Orthorhombic Tm2YNi from first principles

The starting structure is that of Y3Co (Pnma), with the Y on one of its sites replaced by Tm, and Co replaced by Ni.

Method
VASP relaxed the atoms and the lattice in PBE, with PBE PAW potentials (Ni_pv, Y_sv, Tm_3), a 520 eV cutoff, Gaussian smearing of 0.1 eV and 4×3×4 k-points along the computed cell's own vectors. The spins are collinear and spin–orbit coupling is left out, so no moment has an orbital part. An atom's moment is the part within a sphere round it, so the atoms' moments needn't add up to the cell's.

Computing times, on virtual CPUs of a shared Intel Xeon server
Method | k-points | Work | Runs | Total CPU time
PBE (VASP) | 4×3×4 | 1 cell of 16 atoms, relaxed | 4 | 5.9 h
A total includes any relaxation, mostly from another method's geometry, and further runs for band edges, spin states, other properties or references, whose cells and meshes can differ.

The 4f electrons of Tm are frozen in the core, as in Tm³⁺, so no computed moment includes theirs. By Hund's rules the free ion has 7 μB, from spin and orbit together, and a crystal's field can lower that. The PBE formation energy is against the pure elements, each relaxed by the same method, and has no fitted corrections. In a test on known compounds, such values lay typically 0.05 eV per atom from measured enthalpies, and over 0.18 in one case of ten. It doesn't show whether the crystal is stable against other compounds.

Results
Property | Method and value
Net spin moment of the 16-atom cell, without the 4f electrons of Tm | PBE gives 0.00 μB
Formation energy | PBE gives −0.269 eV/atom
Volume | PBE gives 25.11 Å³ per atom

In PBE the state given has no atom with a moment of 0.1 μB or more, and no gap or one of under 0.1 eV. Its spins started with sizes of 1.5 μB on Ni. The crystal was first relaxed from a start with parallel spins, and two other patterns of signs were then tried at that geometry. Both ended with much the same moments as the first. An order that wasn't tried may lie lower. The relaxation kept the symmetry of the atoms and their starting spins. Any distortions of under 0.02 Å were then averaged out.

Structure
The crystal is orthorhombic (Pnma). Its 16-atom cell in POSCAR format:
Tm2YNi
1.0
6.7946 0 0
0 9.4538 0
0 0 6.2542
Ni Y Tm
4 4 8
Direct
0.1086 0.25 0.4412
0.6086 0.25 0.0588
0.8914 0.75 0.5588
0.3914 0.75 0.9412
0.4692 0.25 0.6363
0.9692 0.25 0.8637
0.5308 0.75 0.3637
0.0308 0.75 0.1363
0.3223 0.0661 0.1782
0.8223 0.4339 0.3218
0.6777 0.5661 0.8218
0.1777 0.9339 0.6782
0.6777 0.9339 0.8218
0.1777 0.5661 0.6782
0.3223 0.4339 0.1782
0.8223 0.0661 0.3218

Spin moments in μB, without the 4f electrons of Tm, in the same order of atoms:
PBE: 0.00 0.00 0.00 0.00 0.00 0.00 0.00 0.00 0.00 0.00 0.00 0.00 0.00 0.00 0.00 0.00